Hexagonal TiAgSn from first principles

TiAgSn was derived from ScAgSn (P63mc) by replacing Sc by Ti.

Method
Our DFT code relaxed the cell in r2SCAN, with our DFT code's soft PAW datasets, plane waves to 500 eV, Gaussian smearing of 0.1 eV. A copy was also relaxed with PBEsol (our DFT code).

Computing times, on virtual CPUs of a shared Intel Xeon server
Method | k-points | One run
r2SCAN (our DFT code) | 9×9×5 | 55 s on 1 CPU
PBEsol (our DFT code) | 9×9×5 | 52 s on 1 CPU
MN15-L (VASP) | 9×9×5 | not given
r2SCAN+SOC (our DFT code) | 9×9×5 | 2.6 min on 1 CPU
HSE12 (our DFT code) | 7×7×4 | 2.1 min on 2 CPUs
HSE06 (our DFT code) | 7×7×4 | 1.8 min on 2 CPUs
One run is the wall time to compute the 6-atom cell from scratch, at fixed geometry with those k-points, plus any analysis of its bands, orbitals and charges, which differs between methods.

The plasma energy is the unscreened one, from the bands' slopes on the Fermi surface, which was sampled on a fine grid of its own, and not on the k-mesh. It is not the plasmon's energy, which is shifted by transitions between bands. Among metals that have been measured, Drude fits to optical data mostly come within 10% of such values for simple and noble metals. They are up to about 40% lower for transition metals and their compounds, and lower still for strongly correlated ones. The mean over directions is a root mean square, and can be far from the value in any one direction: here the values in the basal plane and along c differ by a factor of up to 2.2. The resistivity is only the part that phonons cause in a perfect, ordered crystal, by the Boltzmann equation with harmonic phonons and no thermal expansion. In tests, half of 74 compounds measured 1.1 to 2 times r2SCAN's value, or 1.2 to 2.1 times PBEsol's, in part from their defects. A quarter measured more, carbides often several times as much, and a few about a third less than was computed. The mean over directions is the inverse of the mean conductivity, and is near a polycrystal's value.

Structure
The crystal is hexagonal, P63/mmc (No. 194), with a = 4.641 Å, c = 6.061 Å. Its sites are Ti 2a (0, 0, 0); Ag 2d (2/3, 1/3, 1/4); Sn 2c (1/3, 2/3, 1/4).

Properties
Property | r2SCAN | PBEsol
Formation energy (eV/atom) | −0.074 | −0.154
Volume per atom (Å³) | 18.84 | 18.37
Resistivity from phonons at 300 K (mean over directions), in μΩ cm | 72.2 | 67.9
Drude plasma energy (mean over directions), in eV | 2.56 | 2.54

It has no band gap in r2SCAN, and the states at the Fermi level are mainly Ti d. It has none in HSE12 or HSE06 either.

Stability
At 0 K, r2SCAN finds no imaginary vibration in a supercell of 108 atoms.